Relaxed structures: Ba2TmCu3O6

Films of Ba2TmCu3O6 with (101) faces were cut to different thicknesses. Each has the bulk's composition, and bare surfaces. The in-plane lattice was held at the bulk's, and all atoms relaxed.

The (101) surface of Ba2TmCu3O6 (P4/mmm), 3.6 Å film, spin-polarized, relaxed in PBEsol:
12
Lattice="12.4299 0 0 0 3.8093 0 0 0 15.7535" pbc="T T F"
O 0.721 0 6.684
Ba 7.979 0 6.727
Cu 0.746 1.905 6.753
O 6.557 1.905 7.024
O 10.077 1.905 7.133
Tm 11.262 0 7.877
Cu 5.047 1.905 7.877
O 0.018 1.905 8.62
O 3.538 1.905 8.73
Ba 2.116 0 9.026
Cu 9.349 1.905 9
O 9.374 0 9.069

The (101) surface of Ba2TmCu3O6 (P4/mmm), 7.3 Å film, spin-polarized, relaxed in PBEsol:
24
Lattice="12.4299 0 0 0 3.8093 0 0 0 19.3793" pbc="T T F"
Ba 8.17 0 6.726
O 1.049 0 6.835
Cu 1.523 1.905 6.905
O 10.158 1.905 7.232
Cu 4.996 1.905 7.645
O 6.795 1.905 7.657
O 3.242 1.905 7.9
Tm 11.574 0 7.974
O 0.263 1.905 8.683
O 9.387 0 9.046
Cu 9.421 1.905 8.99
Ba 2.325 0 9.312
Ba 6.602 0 10.067
O 11.971 0 10.333
Cu 11.936 1.905 10.389
O 8.664 1.905 10.696
Tm 9.783 0 11.405
O 5.686 1.905 11.479
O 2.133 1.905 11.722
Cu 3.931 1.905 11.734
O 11.199 1.905 12.147
O 7.878 0 12.545
Cu 7.404 1.905 12.474
Ba 0.757 0 12.654
